Relaxed structures: RhPt2B

Films of RhPt2B with (100) faces were cut to different thicknesses. Each has the bulk's composition, and bare surfaces. Indices refer to the conventional cell of the ordered crystal (Pmmn). The in-plane lattice was held at the bulk's, and all atoms relaxed.

RhPt2B (Pmmn), relaxed in PBEsol:
{"group": "Pmmn", "origin": 2, "cell": {"a": 2.78, "b": 7.751, "c": 4.755}, "sites": [["B", "2b", 0.25, 0.75, 0.0836], ["Pt", "4e", 0.25, 0.0656, 0.7363], ["Rh", "2a", 0.25, 0.25, 0.2432]]}

The (100) surface of RhPt2B (Pmmn), 4.2 Å film, relaxed in r2SCAN:
12
Lattice="7.782 0 0 0 4.8077 0 0 0 15.7784" pbc="T T F"
Pt 1.369 1.21 6.511
Pt 6.413 1.21 6.511
Rh 0 3.553 6.55
B 3.891 4.463 6.966
B 0 0.456 7.889
Rh 3.891 1.39 7.889
Pt 2.301 3.543 7.889
Pt 5.481 3.543 7.889
B 3.891 4.463 8.812
Rh 0 3.553 9.228
Pt 1.369 1.21 9.267
Pt 6.413 1.21 9.267

The (100) surface of RhPt2B (Pmmn), 4.2 Å film, relaxed in PBEsol:
12
Lattice="7.7507 0 0 0 4.7551 0 0 0 15.7784" pbc="T T F"
Pt 1.376 1.186 6.53
Pt 6.374 1.186 6.53
Rh 0 3.494 6.51
B 3.875 4.441 6.97
B 0 0.372 7.889
Rh 3.875 1.432 7.889
Pt 2.261 3.529 7.889
Pt 5.49 3.529 7.889
B 3.875 4.441 8.809
Pt 1.376 1.186 9.248
Pt 6.374 1.186 9.248
Rh 0 3.494 9.269

The (100) surface of RhPt2B (Pmmn), 5.6 Å film, relaxed in r2SCAN:
16
Lattice="7.782 0 0 0 4.8077 0 0 0 17.1676" pbc="T T F"
B 3.891 0.673 6.472
Rh 0 4.168 6.804
Pt 1.339 1.783 6.968
Pt 6.443 1.783 6.968
Pt 2.557 4.177 7.219
Pt 5.225 4.177 7.219
Rh 3.891 1.896 7.94
B 0 0.748 8.248
B 3.891 4.06 8.919
Rh 0 2.912 9.228
Pt 1.334 0.63 9.948
Pt 6.448 0.63 9.948
Pt 2.552 3.025 10.2
Pt 5.23 3.025 10.2
Rh 3.891 0.64 10.363
B 0 4.135 10.695

The (100) surface of RhPt2B (Pmmn), 5.6 Å film, relaxed in PBEsol:
16
Lattice="7.7507 0 0 0 4.7551 0 0 0 17.1676" pbc="T T F"
B 3.875 0.673 6.512
Rh 0 4.12 6.732
Pt 1.351 1.776 6.934
Pt 6.4 1.776 6.934
Pt 2.537 4.144 7.298
Pt 5.214 4.144 7.298
Rh 3.875 1.861 8.024
B 0 0.737 8.188
B 3.875 4.018 8.98
Rh 0 2.894 9.143
Pt 1.338 0.611 9.87
Pt 6.412 0.611 9.87
Pt 2.525 2.979 10.234
Pt 5.226 2.979 10.234
Rh 3.875 0.635 10.436
B 0 4.082 10.656

The (100) surface of RhPt2B (Pmmn), 6.9 Å film, relaxed in r2SCAN:
20
Lattice="7.782 0 0 0 4.8077 0 0 0 18.5569" pbc="T T F"
Pt 1.385 1.252 6.622
Pt 6.397 1.252 6.622
Rh 0 3.576 6.595
B 3.891 4.475 6.662
Pt 2.473 3.541 7.733
Pt 5.309 3.541 7.733
B 0 0.379 7.866
Rh 3.891 1.177 7.86
Pt 1.45 1.308 9.278
Pt 6.332 1.308 9.278
Rh 0 3.646 9.278
B 3.891 4.386 9.278
B 0 0.379 10.691
Rh 3.891 1.177 10.697
Pt 2.473 3.541 10.824
Pt 5.309 3.541 10.824
Pt 1.385 1.252 11.934
Pt 6.397 1.252 11.934
B 3.891 4.475 11.895
Rh 0 3.576 11.961

The (100) surface of RhPt2B (Pmmn), 6.9 Å film, relaxed in PBEsol:
20
Lattice="7.7507 0 0 0 4.7551 0 0 0 18.5569" pbc="T T F"
Pt 1.387 1.229 6.63
Pt 6.364 1.229 6.63
Rh 0 3.521 6.598
B 3.875 4.448 6.658
Pt 2.45 3.518 7.741
Pt 5.3 3.518 7.741
B 0 0.365 7.881
Rh 3.875 1.193 7.874
Pt 1.46 1.272 9.278
Pt 6.291 1.272 9.278
Rh 0 3.571 9.278
B 3.875 4.336 9.278
B 0 0.365 10.676
Rh 3.875 1.193 10.683
Pt 2.45 3.518 10.815
Pt 5.3 3.518 10.815
Pt 1.387 1.229 11.927
Pt 6.364 1.229 11.927
B 3.875 4.448 11.899
Rh 0 3.521 11.959

The (100) surface of RhPt2B (Pmmn), 8.3 Å film, relaxed in r2SCAN:
24
Lattice="7.782 0 0 0 4.8077 0 0 0 19.9461" pbc="T T F"
B 3.891 1.009 6.602
Rh 0 4.521 6.683
Pt 1.368 2.187 6.883
Pt 6.414 2.187 6.883
Pt 2.539 4.544 7.385
Pt 5.242 4.544 7.385
B 0 1.176 8.072
Rh 3.891 2.208 8.107
B 3.891 0.017 9.072
Rh 0 3.611 9.196
Pt 1.353 1.214 9.727
Pt 6.429 1.214 9.727
Pt 2.538 3.594 10.219
Pt 5.244 3.594 10.219
Rh 3.891 1.197 10.75
B 0 4.791 10.874
Rh 0 2.6 11.839
B 3.891 3.632 11.874
Pt 1.352 0.264 12.561
Pt 6.43 0.264 12.561
Pt 2.523 2.62 13.063
Pt 5.259 2.62 13.063
Rh 3.891 0.286 13.263
B 0 3.799 13.344

The (100) surface of RhPt2B (Pmmn), 8.3 Å film, relaxed in PBEsol:
24
Lattice="7.7507 0 0 0 4.7551 0 0 0 19.9461" pbc="T T F"
B 3.875 1.001 6.64
Rh 0 4.448 6.63
Pt 1.374 2.143 6.88
Pt 6.376 2.143 6.88
Pt 2.522 4.477 7.43
Pt 5.229 4.477 7.43
B 0 1.113 8.055
Rh 3.875 2.16 8.194
B 3.875 0.044 9.115
Rh 0 3.557 9.119
Pt 1.36 1.196 9.699
Pt 6.391 1.196 9.699
Pt 2.516 3.559 10.248
Pt 5.235 3.559 10.248
Rh 3.875 1.198 10.827
B 0 4.711 10.831
Rh 0 2.595 11.752
B 3.875 3.642 11.891
Pt 1.354 0.278 12.516
Pt 6.397 0.278 12.516
Pt 2.501 2.612 13.066
Pt 5.25 2.612 13.066
Rh 3.875 0.307 13.316
B 0 3.754 13.306
